Relaxed structures: Ge2Si3C3Sn2

The amount of Al in Ge2Si3C3Sn2 was varied, by putting it in place of one Ge atom (4-fold site) in cells of 30 and 20 atoms. In each cell the atoms and the lattice relaxed.

Al substituting for Ge (4-fold site) in Ge2Si3C3Sn2 (P3m1), 16.7% Al, relaxed in PBEsol (VASP):
{"group": "P31m", "cell": {"a": 6.178, "c": 15.083}, "sites": [["Al", "1a", 0, 0, 0.1564], ["C", "1a", 0, 0, 0.7179], ["C", "2b", "1/3", "2/3", 0.7161], ["C", "3c", 0, 0.3348, 0.3608], ["C", "3c", 0, 0.6674, 0.5563], ["Ge", "2b", "1/3", "2/3", 0.1679], ["Ge", "3c", 0, 0.6602, 0.9404], ["Si", "1a", 0, 0, 0.5929], ["Si", "1a", 0, 0, 0.9991], ["Si", "2b", "1/3", "2/3", 0.0102], ["Si", "2b", "1/3", "2/3", 0.5919], ["Si", "3c", 0, 0.325, 0.2367], ["Sn", "3c", 0, 0.6645, 0.7661], ["Sn", "3c", 0, 0.6676, 0.4103]]}

Al substituting for Ge (4-fold site) in Ge2Si3C3Sn2 (P3m1), 25% Al, relaxed in PBEsol (VASP):
20
Lattice="3.5567 0 0 -1.7783 -3.0802 0 0 0 -30.3357" pbc="T T T"
Si 1.778 -1.027 -30.182
Ge 1.778 -1.027 -27.834
Si 0 -2.053 -26.813
C 0 -2.053 -24.945
Sn 0 0 -24.188
C 0 0 -21.995
Si 1.778 -1.027 -21.448
C 1.778 -1.027 -19.576
Sn 0 0 -18.82
Ge 0 0 -16.192
Si 1.778 -1.027 -15.16
Al 1.778 -1.027 -12.728
Si 0 -2.053 -11.438
C 0 -2.053 -9.575
Sn 0 0 -8.822
C 0 0 -6.619
Si 1.778 -1.027 -6.088
C 1.778 -1.027 -4.206
Sn 0 0 -3.472
Ge 0 0 -0.841
